Relaxed structures: KScNb2O6

In KScNb2O6, every Sc atom was replaced by Al or La. Each began in the structure of KScNb2O6, and the atoms and the lattice relaxed within its symmetry.

KAlNb2O6 (P4/mmm), held on the lattice of KScNb2O6, relaxed in PBE:
{"group": "P4/mmm", "cell": {"a": 4.021, "c": 7.94}, "sites": [["Al", "1d", 0.5, 0.5, 0.5], ["K", "1c", 0.5, 0.5, 0], ["Nb", "2g", 0, 0, 0.25], ["O", "1a", 0, 0, 0], ["O", "1b", 0, 0, 0.5], ["O", "4i", 0, 0.5, 0.2524]]}
